Crystal record: FeAsSe3 (C2/m)

This crystal was modelled from CoAsSe3 (C2/m; itself made from NiPS3 by substitution) by replacing Co by Fe.

We optimised the atoms and lattice with plane-wave rev-vdW-DF2 in VASP, keeping the symmetry.

Computing times, on virtual CPUs of a shared server
Method | k-points | One run
rev-vdW-DF2 (VASP) | 6×6×5 | 3 min on 12 CPUs
One run is the wall time to compute the 10-atom cell from scratch, at fixed geometry with those k-points, plus any analysis of its bands, orbitals and charges, which differs between methods.

A machine-learned potential finds that this structure, once disturbed, distorts and gains at least 9 meV per atom. The density of states is a broadened average over interpolated bands, and can be 20% or more from the value at the Fermi level itself. Bulk FeAsSe3 was computed with parallel spins. At its relaxed geometry under rev-vdW-DF2, one antiparallel start ends about 20 meV per magnetic atom lower, so the moment, gap and stability given are not the ground state's.

The crystal is monoclinic (C2/m). Its primitive cell in extended XYZ format, in Å:
10
Lattice="-6.4222 0.0194 -0.0447 3.211 -5.5619 -0.0447 1.0309 1.7794 5.8394" pbc="T T T"
Fe 0.008 -3.706 -0.045
Fe -3.219 -1.836 -0.045
As -0.017 -0.03 1.269
As -2.163 -3.733 4.481
Se 1.283 -2.251 1.354
Se 0.41 -3.757 4.396
Se -0.241 -0.416 4.449
Se -1.94 -3.348 1.301
Se -2.591 -0.006 1.354
Se -3.463 -1.513 4.396

Method | Formation energy (eV/atom) | Spin moment per atom (μB) | Volume per atom (Å³) | Density of states at E_F (states/eV per atom)
rev-vdW-DF2 | −0.155 | 0.12 | 20.72 | 0.76

It has no band gap in rev-vdW-DF2, and the states at the Fermi level are mainly Fe d and Se p.